Sn4Te5S (C2/m)

This crystal was built from Zr4Te5S (C2/m) by replacing Zr by Sn.

Method
We optimised the atoms and lattice with plane-wave r2SCAN in VASP, keeping the symmetry. For comparison we relaxed it with PBEsol (VASP) and the machine-learned potential PET-MAD-S 1.6.

Computing times, on virtual CPUs of a shared Intel Xeon server
Method | k-points | One run
r2SCAN (VASP) | 8×4×8 | 3.6 min on 12 CPUs
PBEsol (VASP) | 8×4×8 | 2.9 min on 6 CPUs
PET-MAD-S 1.6 | n/a | under 1 s on 1 CPU
One run is the wall time to compute the 10-atom cell from scratch, at fixed geometry with those k-points, plus any analysis of its bands, orbitals and charges, which differs between methods.

A machine-learned potential finds that this structure, once disturbed, distorts and gains at least 11 meV per atom. The formation energy's elemental references include the S8 molecule. The density of states is a broadened average over interpolated bands, and can be 20% or more from the value at the Fermi level itself.

Properties
Property | Method and value
Formation energy (eV/atom) | r2SCAN gives −0.171, PBEsol gives −0.189, PET-MAD-S 1.6 gives −0.198
Volume per atom (Å³) | r2SCAN gives 31.30, PBEsol gives 29.46, PET-MAD-S 1.6 gives 31.60
Bulk modulus (GPa) | PET-MAD-S 1.6 gives 28
Density of states at E_F (states/eV per atom) | r2SCAN gives 0.21, PBEsol gives 0.39

It has no band gap in r2SCAN, and the states at the Fermi level are mainly Te p.

Stability
At 0 K, PET-MAD-S 1.6 finds a vibration that is very soft or unstable.

Structure
The crystal is monoclinic (C2/m). Its primitive cell in extended XYZ format, in Å:
10
Lattice="0 0 4.2776 -8.3771 0.3002 0 2.2611 -8.8161 -2.1388" pbc="T T T"
S -4.189 0.15 0
Sn -4.253 -2.691 0
Sn -1.863 -5.825 2.139
Sn -6.262 -0.062 2.139
Sn 0.146 -8.454 0
Te 0 0 0
Te -3.87 -5.846 0
Te -2.246 -2.67 2.139
Te 0.409 -5.203 0
Te -6.525 -3.313 2.139